Crystal record: AgAu3In4Sn4 (P-43m)

AgAu3In4Sn4 was modelled from CuInSn (F-43m) by replacing Cu by Ag, then replacing 75% of the Ag by Au in an ordered pattern.

Method
The geometry is from r2SCAN (VASP, 450 eV cutoff) under symmetry constraints. Values from the machine-learned potential MACE-MPA-0 follow a separate relaxation.

Computing times, on virtual CPUs of a shared Intel Xeon server
Method | k-points | One run
r2SCAN (VASP) | 5×5×5 | 3.1 min on 2 CPUs
MACE-MPA-0 | n/a | under 1 s on 1 CPU
One run is the wall time to compute the 12-atom cell from scratch, at fixed geometry with those k-points, plus any analysis of its bands, orbitals and charges, which differs between methods.

In a related crystal, the density of states within 0.4 eV of E_F still moved on a denser k-mesh. The density of states is a broadened average over interpolated bands, and can be 20% or more from the value at the Fermi level itself.

Structure
The crystal is cubic (P-43m). Its primitive cell in extended XYZ format, in Å:
12
Lattice="0 6.6582 0 0 0 6.6582 6.6582 0 0" pbc="T T T"
Au 0 0 0
Au 3.329 3.329 0
Au 0 3.329 3.329
Ag 3.329 0 3.329
In 4.998 4.99 4.998
In 1.661 4.99 1.661
In 1.661 1.668 4.998
In 4.998 1.668 1.661
Sn 1.662 1.667 1.662
Sn 4.996 1.667 4.996
Sn 4.996 4.991 1.662
Sn 1.662 4.991 4.996

Properties
Method | Formation energy (eV/atom) | Volume per atom (Å³) | Bulk modulus (GPa) | Density of states within 0.4 eV of E_F (states/eV per atom)
r2SCAN | −0.139 | 24.60 | n/a | 0.35
MACE-MPA-0 | −0.152 | 25.54 | 58 | n/a

It has no band gap in r2SCAN.

Stability
At 0 K, MACE-MPA-0 finds no imaginary vibration at the zone centre.